Relaxed structures: YSc4N5

One point defect at a time was put into YSc4N5: Sc vacancy (site 1 of 2); Sc vacancy (site 2 of 2). The perfect cell has 30 atoms. Its lattice was held, and the atoms relaxed.

YSc4N5 (C2/m), relaxed in PBEsol (VASP):
{"group": "C2/m", "cell": {"a": 10.681, "b": 3.22, "c": 7.9, "beta": 119.48}, "sites": [["N", "2c", 0, 0, 0.5], ["N", "4i", 0.1043, 0.5, 0.8929], ["N", "4i", 0.2047, 0, 0.3088], ["Sc", "4i", 0.1016, 0.5, 0.405], ["Sc", "4i", 0.1969, 0, 0.795], ["Y", "2a", 0, 0, 0]]}

A neutral Sc vacancy (site 1 of 2) in YSc4N5 (C2/m), 30-atom cell, spin-polarized, relaxed in PBEsol (VASP):
29
Lattice="-5.3407 -4.8296 0.0015 -5.3407 4.8296 0.0015 3.8861 0 -6.8787" pbc="T T T"
Y -1.364 -1.653 -6.856
Y -6.704 0.043 -6.855
Y -1.526 1.61 -6.851
N -2.908 -0.13 -6.215
N -2.908 3.35 -6.215
N -2.961 -3.22 -6.107
Sc -4.355 -1.578 -5.474
Sc 0.986 -0.032 -5.476
N -0.509 1.61 -4.768
N -0.582 -1.496 -4.68
N -5.923 -0.114 -4.678
Sc -1.916 -3.22 -4.107
Sc -1.998 0.028 -4.098
Sc -1.998 3.192 -4.098
N -3.422 -1.583 -3.46
N 1.918 -0.027 -3.461
N -3.356 1.61 -3.272
Sc -4.857 -3.22 -2.817
Sc -4.854 0.023 -2.825
Sc -4.854 3.197 -2.825
N -6.325 -1.611 -2.105
N -0.984 0.001 -2.107
N -6.325 1.61 -2.129
Sc -2.417 -1.595 -1.395
Sc -7.758 -0.015 -1.393
Sc -2.426 1.61 -1.363
N -3.835 -3.22 -0.962
N -3.793 -0.004 -0.697
N -3.793 3.224 -0.697

A neutral Sc vacancy (site 2 of 2) in YSc4N5 (C2/m), 30-atom cell, spin-polarized, relaxed in PBEsol (VASP):
29
Lattice="-5.3407 -4.8296 0.0015 -5.3407 4.8296 0.0015 3.8861 0 -6.8787" pbc="T T T"
Y -1.455 -1.591 -6.832
Y -6.782 0 -6.835
Y -1.455 1.591 -6.832
N -3.077 0 -6.347
N -2.955 -3.208 -6.108
N -2.955 3.208 -6.108
Sc -4.313 -1.586 -5.453
Sc -4.313 1.586 -5.453
Sc 0.966 0 -5.44
N -0.351 -1.724 -4.806
N -0.351 1.724 -4.806
N -5.779 0 -4.732
Sc -1.947 -3.174 -4.087
Sc -1.947 3.174 -4.087
N 1.922 0 -3.461
N -3.49 -1.709 -3.384
N -3.49 1.709 -3.384
Sc -4.903 -3.245 -2.788
Sc -4.794 0 -2.8
Sc -4.903 3.245 -2.788
N -6.349 -1.633 -2.13
N -6.349 1.633 -2.13
N -0.947 0 -1.989
Sc -2.445 -1.594 -1.463
Sc -2.445 1.594 -1.463
Sc -7.792 0 -1.43
N -3.825 -3.208 -0.742
N -3.807 0 -0.743
N -3.825 3.208 -0.742
